Computed properties of MgZrTe2 (P63/mmc)

This crystal was built from MgZrSe2 (P63/mmc) by replacing Se by Te.

Method
r2SCAN: meta-GGA DFT (VASP), gave the structure
G0W0@r2SCAN: many-body GW (VASP), at the r2SCAN geometry
PBEsol: plane-wave DFT (Quantum ESPRESSO), relaxed for itself

Computing times, on virtual CPUs of a shared Intel Xeon server
Method | k-points | One run
r2SCAN (VASP) | 8×8×2 | not given
r2SCAN (GPAW) | 8×8×2 | 8.2 min on 4 CPUs
PBEsol (Quantum ESPRESSO) | 8×8×2 | not given
SCAN (VASP) | 8×8×2 | not given
r2SCANh (VASP) | 6×6×2 | not given
HSE06 (VASP) | 6×6×2 | not given
G0W0@r2SCAN (VASP) | 6×6×2 | not given
One run is the wall time to compute the 8-atom cell from scratch, at fixed geometry with those k-points, plus any analysis of its bands, orbitals and charges, which differs between methods. Semilocal runs correct the energies, forces and stresses of r2SCANh (VASP) and HSE06 (VASP) for a coarse k-mesh, and a single run's time leaves them out.

The G0W0@r2SCAN gap is rough, as its basis and k-mesh aren't fully converged. Spin-orbit coupling is left out of the properties listed below, though the crystal holds Te.

Structure
The crystal is hexagonal (P63/mmc). Its primitive cell in POSCAR format:
MgZrTe2
1.0
4.0646 0 0
-2.0323 3.52 0
0 0 14.1613
Mg Te Zr
2 4 2
Direct
0 0 0
0 0 0.5
0.3333 0.6667 0.1223
0.6667 0.3333 0.8777
0.6667 0.3333 0.6223
0.3333 0.6667 0.3777
0 0 0.25
0 0 0.75

Mg has 6 Te at 2.92 Å; Zr has 6 Te at 2.96 Å.

Properties
Property | Method and value
Band gap (eV) | r2SCAN gives 0.40, G0W0@r2SCAN gives 0.49, PBEsol gives 0.25
Formation energy (eV/atom) | r2SCAN gives −0.941, PBEsol gives −0.834
Volume per atom (Å³) | r2SCAN gives 25.33, PBEsol gives 24.67
Bulk modulus (GPa) | r2SCAN gives 69, PBEsol gives 70
Harmonic-mean electron mass (m_e) | r2SCAN gives 0.641
Harmonic-mean hole mass (m_e) | r2SCAN gives 0.68

In r2SCAN the gap is indirect; the valence edge is mainly Zr d; the conduction edge is mainly Zr d. Local-orbital vdW-DF2 in the program SIESTA disagrees on the volume per atom, giving 28.28 Å³. QSGW in the program VASP has no result, as its cycles of GW didn't settle.

Stability
At 0 K, PBEsol finds no imaginary vibration at the zone centre.